Relaxed structures: MgNi2O4

One point defect at a time was put into MgNi2O4: Ni vacancy; F interstitial. The perfect cell has 42 atoms. Its lattice was held, and the atoms relaxed.

A neutral Ni vacancy in MgNi2O4 (Cmcm), 42-atom cell, spin-polarized, relaxed in r2SCAN:
41
Lattice="4.2833 -4.6613 0 -4.2833 -4.6613 0 0 0 -9.2666" pbc="T T T"
Ni -0.056 -5.966 -8.595
Ni 2.911 -5.966 -8.595
O -1.319 -7.371 -8.202
O 1.428 -7.209 -8.23
O -0.109 -2.71 -8.202
Mg 1.428 -3.465 -7.131
Mg 0.01 -8.418 -7.015
O 0.047 -5.087 -6.955
O 2.809 -5.087 -6.955
Mg -1.438 -3.757 -7.015
O -2.856 -5.084 -6.838
O -1.421 -7.162 -5.653
O 1.428 -7.142 -5.652
O -0.007 -2.501 -5.653
Ni 0.009 -5.9 -5.28
Ni 2.846 -5.9 -5.28
Ni -2.856 -5.866 -5.242
O -1.353 -4.62 -4.677
O 4.208 -4.62 -4.677
O 1.428 -4.676 -4.611
Ni -2.856 -3.392 -3.967
Ni 0.004 -3.366 -3.989
Ni 2.852 -3.366 -3.989
O -0.01 -6.728 -3.582
O -1.417 -2.067 -3.582
O 1.428 -2.127 -3.607
Mg 1.428 -5.625 -2.39
O -2.856 -4.269 -2.299
O 0 -4.223 -2.344
O 2.856 -4.223 -2.344
Mg -1.436 -5.647 -2.103
Mg 0.008 -0.985 -2.103
O 1.428 -2.21 -1.065
O -0.051 -6.823 -1.005
O -1.377 -2.161 -1.005
Ni -2.856 -3.487 -0.605
Ni 0.032 -3.399 -0.632
Ni 2.824 -3.399 -0.632
O -1.253 -4.634 -0.13
O 1.428 -4.582 -0.124
O 4.109 -4.634 -0.13

A neutral Ni vacancy in MgNi2O4 (Cmcm), 42-atom cell, spin-polarized, relaxed in PBEsol:
41
Lattice="4.2913 -4.6382 0 -4.2913 -4.6382 0 0 0 -9.2264" pbc="T T T"
O 1.43 -4.648 -9.158
Ni -0.02 -5.901 -8.572
Ni 2.881 -5.901 -8.572
O -1.261 -7.267 -8.182
O 1.43 -7.164 -8.203
O -0.17 -2.629 -8.182
Mg 1.43 -3.403 -7.168
Mg 0.015 -8.381 -6.984
Mg -1.445 -3.743 -6.984
O 0.053 -5.047 -6.921
O 2.808 -5.047 -6.921
O -2.861 -5.083 -6.812
O -1.451 -7.143 -5.624
O 1.43 -7.13 -5.628
O 0.021 -2.504 -5.624
Ni 0.004 -5.884 -5.274
Ni 2.857 -5.884 -5.274
Ni -2.861 -5.853 -5.211
O -1.38 -4.6 -4.659
O 4.241 -4.6 -4.659
O 1.43 -4.658 -4.513
Ni -2.861 -3.384 -3.966
Ni 0.014 -3.372 -3.964
Ni 2.847 -3.372 -3.964
O -0.015 -6.745 -3.595
O -1.415 -2.107 -3.595
O 1.43 -2.117 -3.59
Mg 1.43 -5.627 -2.377
O -2.861 -4.235 -2.308
O 0.005 -4.219 -2.322
O 2.856 -4.219 -2.322
Mg -1.444 -5.619 -2.079
Mg 0.014 -0.981 -2.079
O 1.43 -2.207 -1.059
O 0.025 -6.742 -1.026
O -1.455 -2.103 -1.026
Ni -2.861 -3.447 -0.612
Ni 0.018 -3.371 -0.642
Ni 2.843 -3.371 -0.642
O -1.275 -4.604 -0.136
O 4.136 -4.604 -0.136

A neutral F interstitial in MgNi2O4 (Cmcm), 42-atom cell, spin-polarized, relaxed in r2SCAN:
{"group": "Amm2", "cell": {"a": 9.267, "b": 8.567, "c": 9.323}, "sites": [["F", "2b", 0.5, 0, 0.6966], ["Mg", "2a", 0, 0, 0.7754], ["Mg", "2b", 0.5, 0, 0.4992], ["Mg", "4d", 0, 0.1658, 0.2781], ["Mg", "4e", 0.5, 0.1613, 0.0492], ["Ni", "4c", 0.177, 0, 0.0343], ["Ni", "4c", 0.3123, 0, 0.3008], ["Ni", "8f", 0.1761, 0.1657, 0.5369], ["Ni", "8f", 0.3149, 0.1725, 0.8052], ["O", "2a", 0, 0, 0.1252], ["O", "2b", 0.5, 0, 0.2157], ["O", "4c", 0.1335, 0, 0.3972], ["O", "4c", 0.2265, 0, 0.6726], ["O", "4c", 0.36, 0, 0.9446], ["O", "4d", 0, 0.1691, 0.626], ["O", "4e", 0.5, 0.211, 0.727], ["O", "8f", 0.1344, 0.168, 0.8994], ["O", "8f", 0.2382, 0.1657, 0.1704], ["O", "8f", 0.3577, 0.166, 0.449]]}

A neutral F interstitial in MgNi2O4 (Cmcm), 42-atom cell, spin-polarized, relaxed in PBEsol (doubtful):
{"group": "Amm2", "cell": {"a": 9.226, "b": 8.583, "c": 9.276}, "sites": [["F", "2b", 0.5, 0, 0.6897], ["Mg", "2a", 0, 0, 0.7745], ["Mg", "2b", 0.5, 0, 0.4947], ["Mg", "4d", 0, 0.1643, 0.2765], ["Mg", "4e", 0.5, 0.1619, 0.0522], ["Ni", "4c", 0.1782, 0, 0.0325], ["Ni", "4c", 0.3114, 0, 0.3011], ["Ni", "8f", 0.1757, 0.1652, 0.5378], ["Ni", "8f", 0.3182, 0.1741, 0.8061], ["O", "2a", 0, 0, 0.1207], ["O", "2b", 0.5, 0, 0.22], ["O", "4c", 0.1335, 0, 0.3891], ["O", "4c", 0.2224, 0, 0.6727], ["O", "4c", 0.3606, 0, 0.945], ["O", "4d", 0, 0.1706, 0.626], ["O", "4e", 0.5, 0.2212, 0.7362], ["O", "8f", 0.1371, 0.1697, 0.8993], ["O", "8f", 0.2436, 0.1611, 0.1708], ["O", "8f", 0.3562, 0.1671, 0.4492]]}
